Relaxed structures: NbReS3Te

In NbReS3Te, one Te atom in 4 was replaced by P or Bi. All runs used one cell of 24 atoms, in which the atoms and the lattice relaxed.

P substituting for Te in NbReS3Te (P3m1), 1 in 4, relaxed in PBE+D3(BJ) (VASP):
{"group": "P3m1", "cell": {"a": 6.53, "c": 12.07}, "sites": [["Nb", "1a", 0, 0, 0.2517], ["Nb", "3d", 0.5002, 0.0003, 0.2524], ["P", "1a", 0, 0, 0.8787], ["Re", "1c", "2/3", "1/3", 0.7353], ["Re", "3d", 0.1505, 0.301, 0.7372], ["S", "1a", 0, 0, 0.6011], ["S", "1c", "2/3", "1/3", 0.122], ["S", "1c", "2/3", "1/3", 0.383], ["S", "3d", 0.0055, 0.5028, 0.6205], ["S", "3d", 0.1662, 0.3324, 0.1212], ["S", "3d", 0.1666, 0.3333, 0.3825], ["Te", "3d", 0.0049, 0.5025, 0.8955]]}

Bi substituting for Te in NbReS3Te (P3m1), 1 in 4, relaxed in PBE+D3(BJ) (VASP):
{"group": "P3m1", "cell": {"a": 6.573, "c": 12.128}, "sites": [["Bi", "1a", 0, 0, 0.9148], ["Nb", "1a", 0, 0, 0.2536], ["Nb", "3d", 0.5008, 0.0015, 0.2526], ["Re", "1c", "2/3", "1/3", 0.7322], ["Re", "3d", 0.1659, 0.3318, 0.7305], ["S", "1a", 0, 0, 0.6132], ["S", "1c", "2/3", "1/3", 0.1219], ["S", "1c", "2/3", "1/3", 0.3821], ["S", "3d", 0.1668, 0.3335, 0.1234], ["S", "3d", 0.1669, 0.3339, 0.3817], ["S", "3d", 0.5008, 0.0017, 0.6137], ["Te", "3d", 0.0024, 0.5012, 0.8923]]}
